Crystal record: KSrNbTaO6 (F-43m)

This crystal was built from KSrNbBiO6 (F-43m) by replacing Bi by Ta.

The geometry is from r2SCAN (VASP, 520 eV cutoff) under symmetry constraints. Values from the machine-learned potential MACE-MPA-0 follow a separate relaxation.

Computing times, on virtual CPUs of a shared AMD EPYC server
Method | k-points | One run
r2SCAN (VASP) | 7×7×7 | not given
r2SCAN (GPAW) | 7×7×7 | 11 min on 8 CPUs
revTPSS (VASP) | 7×7×7 | not given
MACE-MPA-0 | n/a | under 1 s on 1 CPU
One run is the wall time to compute the 10-atom cell from scratch, at fixed geometry with those k-points, plus any analysis of its bands, orbitals and charges, which differs between methods.

The density of states is a broadened average over interpolated bands, and can be 20% or more from the value at the Fermi level itself.

data_KSrNbTaO6
_symmetry_space_group_name_H-M 'F-43m'
_symmetry_Int_Tables_number 216
_cell_length_a 8.033
_cell_length_b 8.033
_cell_length_c 8.033
_cell_angle_alpha 90
_cell_angle_beta 90
_cell_angle_gamma 90
loop_
_atom_site_label
_atom_site_fract_x
_atom_site_fract_y
_atom_site_fract_z
O1 0 0 0.2492
K1 0.25 0.25 0.25
Sr1 0.25 0.25 0.75
Nb1 0 0 0.5
Ta1 0 0 0

At 0 K, MACE-MPA-0 finds no imaginary vibration in a supercell of 80 atoms.

Formation energy (eV/atom): r2SCAN gives −3.068, MACE-MPA-0 gives −2.875
Volume per atom (Å³): r2SCAN gives 12.96, MACE-MPA-0 gives 13.37
Bulk modulus (GPa): MACE-MPA-0 gives 168
Density of states at E_F (states/eV per atom): r2SCAN gives 0.17

It has no band gap in r2SCAN, and the states at the Fermi level are mainly Nb d and Ta d.